Hexagonal ScFeSb from first principles

This crystal was modelled from ZrFeSb (P63mc) by replacing Zr by Hf, then replacing Hf by Sc.

Method
PBEsol: plane-wave DFT (VASP), gave the structure
HSE06: hybrid DFT (VASP), at the PBEsol geometry
SevenNet-0: machine-learned potential, relaxed for itself

Computing times, on virtual CPUs of a shared Intel Xeon server
Method | k-points | One run
PBEsol (VASP) | 11×11×6 | not given
TM (VASP) | 11×11×6 | not given
r2SCAN (GPAW) | 11×11×6 | 4.2 min on 8 CPUs
HSE06 (VASP) | 10×10×6 | not given
SevenNet-0 | n/a | under 1 s on 1 CPU
PBEsol+DMFT (w2dynamics) | 14×14×8 | not given
One run is the wall time to compute the 6-atom cell from scratch, at fixed geometry with those k-points, plus any analysis of its bands, orbitals and charges, which differs between methods. HSE06 (VASP) takes its exact exchange from every second k-point along each axis. DMFT's k-points and times are for primitive cells, which can have fewer atoms, and one run covers its bands and all the iterations of its loop.

The anisotropy is the energy with the spins across an axis, as a mean over such directions, less that with them along it. Here that axis is the crystal's main axis of symmetry. It is the spin-orbit part alone, with no dipolar or shape energy, for a perfectly ordered crystal at 0 K, from the magnetic force theorem on a finer k-mesh than the one listed (in the first method, 17×17×10). In tests on 17 metals, PBEsol gave the measured sign for 16, but came within a factor of two for only 10. HSE06 tends to make a metal's bands too wide and its moments too large, so a GGA is often nearer to measurement. Bulk ScFeSb was computed with parallel spins. At its relaxed geometry under PBEsol, the lower of two antiparallel starts ends within 15 meV per magnetic atom, so the true order is left open.

Structure
The crystal is hexagonal (P63mc). Its primitive cell in POSCAR format:
ScFeSb
1.0
4.3282 0 0
-2.1641 3.7483 0
0 0 6.5466
Fe Sc Sb
2 2 2
Direct
0.3333 0.6667 0.164
0.6667 0.3333 0.664
0 0 0.9873
0 0 0.4873
0.3333 0.6667 0.7564
0.6667 0.3333 0.2564

Stability
At 0 K, SevenNet-0 finds no imaginary vibration in a supercell of 24 atoms.

Properties
Method | Formation energy (eV/atom) | Spin moment per atom (μB) | Volume per atom (Å³) | Magnetocrystalline anisotropy (positive for an easy axis), in meV/atom
PBEsol | −0.489 | 0.47 | 17.70 | 0.108
HSE06 | n/a | 0.68 | n/a | n/a
SevenNet-0 | −0.496 | n/a | 18.54 | n/a

It has no band gap in PBEsol, and the states at the Fermi level are mainly Fe d. It has none in HSE06 either. Dynamical mean-field theory (PBEsol+DMFT in w2dynamics; U = 6.6 eV and J = 0.82 eV on Fe d; a static U of 2 eV on Sb p) describes the paramagnet at 600 K. Such results depend on U and J, and some true Mott insulators stay metals. The paramagnet is a metal whose quasiparticles are damped, so its mass enhancement is rough. It has a mass enhancement of 3.5 and unscreened d moments of up to 1.4 μB.